Relaxed structures: Sc2BiTe

In Sc2BiTe, a fraction x of the Te atoms was replaced by S. Every composition used one cell of 12 atoms with 3 of these sites, and the atoms and the lattice relaxed.

Sc2BiTe (C2/m), relaxed in r2SCAN:
{"group": "C2/m", "cell": {"a": 7.29, "b": 4.209, "c": 7.286, "beta": 109.46}, "sites": [["Bi", "2a", 0, 0, 0], ["Sc", "4i", 0.2491, 0.5, 0.2474], ["Te", "2d", 0, 0.5, 0.5]]}

Sc2BiTe (C2/m), relaxed in PBEsol:
{"group": "C2/m", "cell": {"a": 7.194, "b": 4.153, "c": 7.191, "beta": 109.47}, "sites": [["Bi", "2a", 0, 0, 0], ["Sc", "4i", 0.2497, 0, 0.7489], ["Te", "2d", 0, 0.5, 0.5]]}

Sc2BiTe (C2/m), relaxed in HISS+SOC:
{"group": "C2/m", "cell": {"a": 7.252, "b": 4.188, "c": 7.235, "beta": 109.48}, "sites": [["Bi", "2a", 0, 0, 0], ["Sc", "4i", 0.2489, 0.5, 0.2469], ["Te", "2d", 0, 0.5, 0.5]]}

Sc2BiTe (C2/m), relaxed in HSE06:
{"group": "C2/m", "cell": {"a": 7.259, "b": 4.191, "c": 7.251, "beta": 109.46}, "sites": [["Bi", "2a", 0, 0, 0], ["Sc", "4i", 0.2492, 0.5, 0.2479], ["Te", "2d", 0, 0.5, 0.5]]}

Sc6Bi3Te2S (C2/m), relaxed in PBEsol:
{"group": "C2/m", "cell": {"a": 7.079, "b": 12.181, "c": 7.052, "beta": 109.4}, "sites": [["Bi", "2b", 0, 0.5, 0], ["Bi", "4g", 0, 0.1809, 0], ["S", "2c", 0, 0, 0.5], ["Sc", "4i", 0.2189, 0, 0.2534], ["Sc", "8j", 0.2245, 0.1513, 0.7254], ["Te", "4h", 0, 0.3376, 0.5]]}

Sc6Bi3Te2S (C2/m), relaxed in HISS+SOC:
{"group": "C2/m", "cell": {"a": 7.143, "b": 12.32, "c": 7.084, "beta": 109.63}, "sites": [["Bi", "2b", 0, 0.5, 0], ["Bi", "4g", 0, 0.1788, 0], ["S", "2c", 0, 0, 0.5], ["Sc", "4i", 0.2213, 0, 0.2498], ["Sc", "8j", 0.2264, 0.1508, 0.7311], ["Te", "4h", 0, 0.3365, 0.5]]}

Sc6Bi3Te2S (C2/m), relaxed in HSE06:
{"group": "C2/m", "cell": {"a": 7.154, "b": 12.328, "c": 7.096, "beta": 109.57}, "sites": [["Bi", "2b", 0, 0.5, 0], ["Bi", "4g", 0, 0.1795, 0], ["S", "2c", 0, 0, 0.5], ["Sc", "4i", 0.2207, 0, 0.2499], ["Sc", "8j", 0.226, 0.151, 0.7297], ["Te", "4h", 0, 0.3368, 0.5]]}

Sc6Bi3TeS2 (C2/m), relaxed in PBEsol:
{"group": "C2/m", "cell": {"a": 6.863, "b": 11.849, "c": 7.028, "beta": 108.97}, "sites": [["Bi", "2a", 0, 0, 0], ["Bi", "4g", 0, 0.3454, 0], ["S", "4h", 0, 0.1692, 0.5], ["Sc", "4i", 0.2086, 0, 0.7086], ["Sc", "8j", 0.2451, 0.18, 0.2767], ["Te", "2d", 0, 0.5, 0.5]]}

Sc2BiS (C2/m), relaxed in r2SCAN:
{"group": "C2/m", "cell": {"a": 6.765, "b": 3.905, "c": 7.018, "beta": 108.73}, "sites": [["Bi", "2a", 0, 0, 0], ["S", "2d", 0, 0.5, 0.5], ["Sc", "4i", 0.2369, 0, 0.711]]}

Sc2BiS (started in C2/m), relaxed in PBEsol:
{"group": "R-3m", "cell": {"a": 3.812, "c": 20.112}, "sites": [["Bi", "3a", 0, 0, 0], ["S", "3b", 0, 0, 0.5], ["Sc", "6c", 0, 0, 0.2342]]}

Sc2BiS (C2/m), relaxed in HISS+SOC:
{"group": "C2/m", "cell": {"a": 6.753, "b": 3.899, "c": 6.943, "beta": 108.9}, "sites": [["Bi", "2a", 0, 0, 0], ["S", "2d", 0, 0.5, 0.5], ["Sc", "4i", 0.2377, 0, 0.713]]}

Sc2BiS (C2/m), relaxed in HSE06:
{"group": "C2/m", "cell": {"a": 6.751, "b": 3.898, "c": 6.978, "beta": 108.8}, "sites": [["Bi", "2a", 0, 0, 0], ["S", "2d", 0, 0.5, 0.5], ["Sc", "4i", 0.2372, 0, 0.7115]]}
